Relaxed structures: Hf3Se4Te2

In Hf3Se4Te2, every Hf atom was replaced by Ti, Zr or Sn. Each began in the structure of Hf3Se4Te2, and the atoms and the lattice relaxed within its symmetry.

Ti3Se4Te2 (P-3m1), relaxed in PBE+D3(BJ) (GPAW):
{"group": "P-3m1", "cell": {"a": 3.539, "c": 18.124}, "sites": [["Se", "2d", "1/3", "2/3", 0.2556], ["Se", "2d", "1/3", "2/3", 0.5754], ["Te", "2d", "1/3", "2/3", 0.9003], ["Ti", "1a", 0, 0, 0], ["Ti", "2c", 0, 0, 0.3404]]}

Sn3Se4Te2 (P-3m1), relaxed in PBE+D3(BJ) (GPAW):
{"group": "P-3m1", "cell": {"a": 3.906, "c": 18.38}, "sites": [["Se", "2d", "1/3", "2/3", 0.2546], ["Se", "2d", "1/3", "2/3", 0.5736], ["Sn", "1a", 0, 0, 0], ["Sn", "2c", 0, 0, 0.3411], ["Te", "2d", "1/3", "2/3", 0.8986]]}

Ti3Se4Te2 (P-3m1), held on the lattice of Hf3Se4Te2, relaxed in PBE+D3(BJ) (GPAW):
{"group": "P-3m1", "cell": {"a": 3.759, "c": 18.838}, "sites": [["Se", "2d", "1/3", "2/3", 0.2596], ["Se", "2d", "1/3", "2/3", 0.5858], ["Te", "2d", "1/3", "2/3", 0.9081], ["Ti", "1a", 0, 0, 0], ["Ti", "2c", 0, 0, 0.3373]]}
